Crystal record: Zr2MnZn3 (R-3m)

The starting structure is a calculated one from the Alexandria database (agm005843796).

How was it computed?
The geometry is from PBEsol (our DFT code, 420 eV cutoff) under symmetry constraints. Single-point runs followed with r2SCAN (GPAW). Values from the machine-learned potential MACE-MPA-0 follow a separate relaxation.

Computing times, on virtual CPUs of a shared AMD EPYC server
Method | k-points | One run
PBEsol (our DFT code) | 7×7×7 | 86 s on 1 CPU
OFR2 (VASP) | 7×7×7 | not given
r2SCAN (GPAW) | 7×7×7 | not given
MACE-MPA-0 | n/a | under 1 s on 1 CPU
PBEsol+DMFT (w2dynamics) | 10×10×10 | not given
One run is the wall time to compute the 12-atom cell from scratch, at fixed geometry with those k-points, plus any analysis of its bands, orbitals and charges, which differs between methods. DMFT's k-points and times are for primitive cells, which can have fewer atoms, and one run covers its bands and all the iterations of its loop.

The formation energy's elemental references include antiferromagnetic fcc Mn. The density of states is a broadened average over interpolated bands, and can be 20% or more from the value at the Fermi level itself. Bulk Zr2MnZn3 was computed with one antiparallel order, which can lower its symmetry. At its relaxed geometry under PBEsol, the parallel order ends about 210 meV per magnetic atom higher, and no other order was tried.

What does the calculation predict?
Property | Method and value
Formation energy (eV/atom) | PBEsol gives −0.249, MACE-MPA-0 gives −0.221
Volume per atom (Å³) | PBEsol gives 15.75, MACE-MPA-0 gives 16.54
Bulk modulus (GPa) | PBEsol gives 118, MACE-MPA-0 gives 93
Density of states within 0.4 eV of E_F (states/eV per atom) | PBEsol gives 0.77, r2SCAN gives 0.65

It has no band gap in PBEsol. r2SCAN in our DFT code has no result, as its electronic state failed the program's own checks. The hybrid HSE06 in our DFT code has no result, as its electronic state failed the program's own checks. Dynamical mean-field theory (PBEsol+DMFT in w2dynamics; U = 6 eV and J = 0.76 eV on Mn d) describes the paramagnet at 600 K. Such results depend on U and J. The paramagnet is a metal whose quasiparticles are damped, so its mass enhancement is rough. It has a mass enhancement of 1.7 and unscreened d moments of up to 1.6 μB.

What is known of its stability?
At 0 K, PBEsol finds no imaginary vibration at the zone centre.

Where are the atoms?
data_Zr2MnZn3
_symmetry_space_group_name_H-M 'R-3m'
_symmetry_Int_Tables_number 166
_cell_length_a 5.095
_cell_length_b 5.095
_cell_length_c 12.61
_cell_angle_alpha 90
_cell_angle_beta 90
_cell_angle_gamma 120
loop_
_atom_site_label
_atom_site_fract_x
_atom_site_fract_y
_atom_site_fract_z
Mn1 0 0 0
Zn1 0 0.5 0.5
Zr1 0 0 0.3712